Relaxed structures: Pt2Si

In Pt2Si, one Pt atom in 16 was replaced by Co or Sn. All runs used one cell of 24 atoms, in which the atoms and the lattice relaxed.

Pt2Si (I4/mmm), relaxed in MS0 (VASP):
{"group": "I4/mmm", "cell": {"a": 3.911, "c": 5.921}, "sites": [["Pt", "4d", 0, 0.5, 0.25], ["Si", "2a", 0, 0, 0]]}

Pt2Si (I4/mmm), relaxed in HISS (our DFT code):
{"group": "I4/mmm", "cell": {"a": 3.919, "c": 5.922}, "sites": [["Pt", "4d", 0, 0.5, 0.25], ["Si", "2a", 0, 0, 0]]}

Co substituting for Pt in Pt2Si (I4/mmm), 1 in 16, relaxed in r2SCAN (our DFT code) (doubtful: the cell's symmetry or starting geometry may have kept it from a lower structure):
{"group": "I-4m2", "cell": {"a": 8.047, "c": 11.25}, "sites": [["Co", "2a", 0, 0, 0], ["Pt", "2b", 0, 0, 0.5], ["Pt", "2c", 0, 0.5, 0.25], ["Pt", "2d", 0, 0.5, 0.75], ["Pt", "4e", 0, 0, 0.2476], ["Pt", "4f", 0, 0.5, 0.5004], ["Pt", "8g", 0.248, 0.248, 0], ["Pt", "8h", 0.2494, 0.2506, 0.75], ["Si", "8i", 0, 0.2419, 0.8793], ["Si", "8i", 0, 0.2497, 0.375]]}

Co substituting for Pt in Pt2Si (I4/mmm), 1 in 16, relaxed in PBEsol (our DFT code) (doubtful: the cell's symmetry or starting geometry may have kept it from a lower structure):
{"group": "I-4m2", "cell": {"a": 8.019, "c": 11.22}, "sites": [["Co", "2a", 0, 0, 0], ["Pt", "2b", 0, 0, 0.5], ["Pt", "2c", 0, 0.5, 0.25], ["Pt", "2d", 0, 0.5, 0.75], ["Pt", "4e", 0, 0, 0.2481], ["Pt", "4f", 0, 0.5, 0.5006], ["Pt", "8g", 0.2485, 0.2485, 0], ["Pt", "8h", 0.2492, 0.2508, 0.75], ["Si", "8i", 0, 0.2413, 0.8796], ["Si", "8i", 0, 0.2497, 0.375]]}

Co substituting for Pt in Pt2Si (I4/mmm), 1 in 16, relaxed in r2SCAN+rVV10 (our DFT code) (doubtful: the cell's symmetry or starting geometry may have kept it from a lower structure):
{"group": "I-4m2", "cell": {"a": 8.02, "c": 11.228}, "sites": [["Co", "2a", 0, 0, 0], ["Pt", "2b", 0, 0, 0.5], ["Pt", "2c", 0, 0.5, 0.25], ["Pt", "2d", 0, 0.5, 0.75], ["Pt", "4e", 0, 0, 0.2477], ["Pt", "4f", 0, 0.5, 0.5005], ["Pt", "8g", 0.2481, 0.2481, 0], ["Pt", "8h", 0.2494, 0.2506, 0.75], ["Si", "8i", 0, 0.2418, 0.8793], ["Si", "8i", 0, 0.2497, 0.375]]}

Sn substituting for Pt in Pt2Si (I4/mmm), 1 in 16, relaxed in r2SCAN (our DFT code):
{"group": "I-4m2", "cell": {"a": 7.924, "c": 12.104}, "sites": [["Pt", "2a", 0, 0, 0], ["Pt", "2b", 0, 0, 0.5], ["Pt", "2c", 0, 0.5, 0.25], ["Pt", "4e", 0, 0, 0.2556], ["Pt", "4f", 0, 0.5, 0.5032], ["Pt", "8g", 0.2489, 0.2489, 0.5], ["Pt", "8h", 0.2491, 0.2509, 0.75], ["Si", "8i", 0, 0.2338, 0.88], ["Si", "8i", 0, 0.2535, 0.3754], ["Sn", "2d", 0, 0.5, 0.75]]}

Sn substituting for Pt in Pt2Si (I4/mmm), 1 in 16, relaxed in PBEsol (our DFT code):
{"group": "I-4m2", "cell": {"a": 7.892, "c": 12.084}, "sites": [["Pt", "2a", 0, 0, 0], ["Pt", "2b", 0, 0, 0.5], ["Pt", "2c", 0, 0.5, 0.25], ["Pt", "4e", 0, 0, 0.256], ["Pt", "4f", 0, 0.5, 0.5034], ["Pt", "8g", 0.249, 0.249, 0.5], ["Pt", "8h", 0.2494, 0.2506, 0.75], ["Si", "8i", 0, 0.2335, 0.8798], ["Si", "8i", 0, 0.2537, 0.3756], ["Sn", "2d", 0, 0.5, 0.75]]}

Sn substituting for Pt in Pt2Si (I4/mmm), 1 in 16, relaxed in MS0 (VASP):
{"group": "I-4m2", "cell": {"a": 7.841, "c": 12.084}, "sites": [["Pt", "2a", 0, 0, 0], ["Pt", "2b", 0, 0, 0.5], ["Pt", "2c", 0, 0.5, 0.25], ["Pt", "4e", 0, 0, 0.2563], ["Pt", "4f", 0, 0.5, 0.5039], ["Pt", "8g", 0.2491, 0.2491, 0.5], ["Pt", "8h", 0.2493, 0.2507, 0.75], ["Si", "8i", 0, 0.2328, 0.8797], ["Si", "8i", 0, 0.2538, 0.376], ["Sn", "2d", 0, 0.5, 0.75]]}

Sn substituting for Pt in Pt2Si (I4/mmm), 1 in 16, relaxed in r2SCAN+rVV10 (our DFT code):
{"group": "I-4m2", "cell": {"a": 7.904, "c": 12.053}, "sites": [["Pt", "2a", 0, 0, 0], ["Pt", "2b", 0, 0, 0.5], ["Pt", "2c", 0, 0.5, 0.25], ["Pt", "4e", 0, 0, 0.2555], ["Pt", "4f", 0, 0.5, 0.503], ["Pt", "8g", 0.2489, 0.2489, 0.5], ["Pt", "8h", 0.2491, 0.2509, 0.75], ["Si", "8i", 0, 0.2341, 0.88], ["Si", "8i", 0, 0.2534, 0.3754], ["Sn", "2d", 0, 0.5, 0.75]]}

Sn substituting for Pt in Pt2Si (I4/mmm), 1 in 16, relaxed in HISS (our DFT code):
{"group": "I-4m2", "cell": {"a": 7.84, "c": 12.145}, "sites": [["Pt", "2a", 0, 0, 0], ["Pt", "2b", 0, 0, 0.5], ["Pt", "2c", 0, 0.5, 0.25], ["Pt", "4e", 0, 0, 0.2573], ["Pt", "4f", 0, 0.5, 0.5033], ["Pt", "8g", 0.2493, 0.2493, 0.5], ["Pt", "8h", 0.2486, 0.2514, 0.75], ["Si", "8i", 0, 0.2319, 0.8802], ["Si", "8i", 0, 0.254, 0.376], ["Sn", "2d", 0, 0.5, 0.75]]}

Sn substituting for Pt in Pt2Si (I4/mmm), 1 in 16, relaxed in HSE06 (our DFT code):
{"group": "I-4m2", "cell": {"a": 7.876, "c": 12.172}, "sites": [["Pt", "2a", 0, 0, 0], ["Pt", "2b", 0, 0, 0.5], ["Pt", "2c", 0, 0.5, 0.25], ["Pt", "4e", 0, 0, 0.2572], ["Pt", "4f", 0, 0.5, 0.5037], ["Pt", "8g", 0.2492, 0.2492, 0.5], ["Pt", "8h", 0.2489, 0.2511, 0.75], ["Si", "8i", 0, 0.232, 0.8801], ["Si", "8i", 0, 0.2542, 0.3759], ["Sn", "2d", 0, 0.5, 0.75]]}
